Computed properties of Sr2TiIrS6 (I4/m)

Sr2TiIrS6 was modelled from Sr2TiRuS6 (I4/m; itself made from SrRuO3 by substitution) by replacing Ru by Ir.

Method
The geometry is from PBE (GPAW, 550 eV cutoff) under symmetry constraints. Values from the machine-learned potential MACE-MPA-0 follow a separate relaxation.

Computing times, on virtual CPUs of a shared server
Method | k-points | One run
PBE (GPAW) | 7×7×7 | 1.7 min on 8 CPUs
LAK (VASP) | 7×7×7 | not given
MACE-MPA-0 | n/a | under 1 s on 1 CPU
One run is the wall time to compute the 10-atom cell from scratch, at fixed geometry with those k-points, plus any analysis of its bands, orbitals and charges, which differs between methods.

A machine-learned potential finds that this structure, once disturbed, distorts and gains at least 40 meV per atom. The density of states is a broadened average over interpolated bands, and can be 20% or more from the value at the Fermi level itself. The formation energy's elemental references include the S8 molecule.

Structure
The crystal is tetragonal (I4/m). Its primitive cell in extended XYZ format, in Å:
10
Lattice="-3.1455 3.1455 5.2813 3.1455 -3.1455 5.2813 3.1455 3.1455 -5.2813" pbc="T T T"
S 2.097 -1.036 5.281
S 1.036 2.097 5.281
S 2.109 1.049 0
S 1.049 4.182 0
S 0 0 2.514
S 0 0 8.048
Ti 0 0 5.281
Sr 0 3.146 2.641
Sr 3.146 0 2.641
Ir 0 0 0

Stability
At 0 K, MACE-MPA-0 finds it unstable, with imaginary vibration at the zone centre (down to 187i cm⁻¹).

Properties
Method | Formation energy (eV/atom) | Volume per atom (Å³) | Bulk modulus (GPa) | Density of states at E_F (states/eV per atom)
PBE | −1.173 | 20.90 | n/a | 0.44
MACE-MPA-0 | −1.155 | 21.04 | 80 | n/a

It has no band gap in PBE, and the states at the Fermi level are mainly S p and Ir d.